Relaxed structures: SiGe

Films of SiGe with (0001) faces were cut to different thicknesses. Hydrogen caps every broken bond. The in-plane lattice was held at the bulk's, and all atoms relaxed.

The (0001) surface of SiGe (P-6m2), 6.4 Å film, hydrogen-capped, relaxed in r2SCAN (VASP):
6
Lattice="3.9064 0 0 -1.9532 3.3831 0 0 0 20.1002" pbc="T T F"
H 1.953 1.128 6.549
Ge 1.953 1.128 8.087
Si 0 2.255 8.869
Si 0 2.255 11.231
Ge 1.953 1.128 12.013
H 1.953 1.128 13.551

The (0001) surface of SiGe (P-6m2), 6.4 Å film, hydrogen-capped, relaxed in PBEsol (GPAW):
6
Lattice="3.9145 0 0 -1.9572 3.39 0 0 0 20.1002" pbc="T T F"
H 1.957 1.13 6.523
Ge 1.957 1.13 8.086
Si 0 2.26 8.869
Si 0 2.26 11.231
Ge 1.957 1.13 12.014
H 1.957 1.13 13.577

The (0001) surface of SiGe (P-6m2), 6.4 Å film, hydrogen-capped, relaxed in LDA (CP2K):
6
Lattice="3.8609 0 0 -1.9304 3.3436 0 0 0 20.1002" pbc="T T F"
H 1.93 1.115 6.588
Ge 1.93 1.115 8.108
Si 0 2.229 8.881
Si 0 2.229 11.219
Ge 1.93 1.115 11.992
H 1.93 1.115 13.512

The (0001) surface of SiGe (P-6m2), 12.9 Å film, hydrogen-capped, relaxed in r2SCAN (VASP):
10
Lattice="3.9064 0 0 -1.9532 3.3831 0 0 0 26.5428" pbc="T T F"
H 1.953 1.128 6.542
Ge 1.953 1.128 8.08
Si 0 2.255 8.862
Si 0 2.255 11.226
Ge 1.953 1.128 12.039
Ge 1.953 1.128 14.504
Si 0 2.255 15.316
Si 0 2.255 17.681
Ge 1.953 1.128 18.463
H 1.953 1.128 20.001

The (0001) surface of SiGe (P-6m2), 12.9 Å film, hydrogen-capped, relaxed in PBEsol (GPAW):
10
Lattice="3.9145 0 0 -1.9572 3.39 0 0 0 26.5428" pbc="T T F"
H 1.957 1.13 6.516
Ge 1.957 1.13 8.08
Si 0 2.26 8.863
Si 0 2.26 11.226
Ge 1.957 1.13 12.039
Ge 1.957 1.13 14.504
Si 0 2.26 15.316
Si 0 2.26 17.679
Ge 1.957 1.13 18.463
H 1.957 1.13 20.026

The (0001) surface of SiGe (P-6m2), 12.9 Å film, hydrogen-capped, relaxed in LDA (CP2K):
10
Lattice="3.8609 0 0 -1.9304 3.3436 0 0 0 26.5428" pbc="T T F"
H 1.93 1.115 6.621
Ge 1.93 1.115 8.142
Si 0 2.229 8.916
Si 0 2.229 11.256
Ge 1.93 1.115 12.058
Ge 1.93 1.115 14.485
Si 0 2.229 15.287
Si 0 2.229 17.627
Ge 1.93 1.115 18.401
H 1.93 1.115 19.922

The (0001) surface of SiGe (P-6m2), 19.3 Å film, hydrogen-capped, relaxed in r2SCAN (VASP):
14
Lattice="3.9064 0 0 -1.9532 3.3831 0 0 0 32.9854" pbc="T T F"
H 1.953 1.128 6.537
Ge 1.953 1.128 8.075
Si 0 2.255 8.857
Si 0 2.255 11.222
Ge 1.953 1.128 12.034
Ge 1.953 1.128 14.5
Si 0 2.255 15.31
Si 0 2.255 17.675
Ge 1.953 1.128 18.486
Ge 1.953 1.128 20.952
Si 0 2.255 21.764
Si 0 2.255 24.128
Ge 1.953 1.128 24.91
H 1.953 1.128 26.448

The (0001) surface of SiGe (P-6m2), 19.3 Å film, hydrogen-capped, relaxed in PBEsol (GPAW):
14
Lattice="3.9145 0 0 -1.9572 3.39 0 0 0 32.9854" pbc="T T F"
H 1.957 1.13 6.509
Ge 1.957 1.13 8.073
Si 0 2.26 8.856
Si 0 2.26 11.22
Ge 1.957 1.13 12.032
Ge 1.957 1.13 14.499
Si 0 2.26 15.31
Si 0 2.26 17.675
Ge 1.957 1.13 18.486
Ge 1.957 1.13 20.953
Si 0 2.26 21.766
Si 0 2.26 24.129
Ge 1.957 1.13 24.912
H 1.957 1.13 26.476

The (0001) surface of SiGe (P-6m2), 19.3 Å film, hydrogen-capped, relaxed in LDA (CP2K):
14
Lattice="3.8609 0 0 -1.9304 3.3436 0 0 0 32.9854" pbc="T T F"
H 1.93 1.115 6.654
Ge 1.93 1.115 8.174
Si 0 2.229 8.948
Si 0 2.229 11.289
Ge 1.93 1.115 12.091
Ge 1.93 1.115 14.52
Si 0 2.229 15.321
Si 0 2.229 17.664
Ge 1.93 1.115 18.466
Ge 1.93 1.115 20.895
Si 0 2.229 21.696
Si 0 2.229 24.037
Ge 1.93 1.115 24.811
H 1.93 1.115 26.331
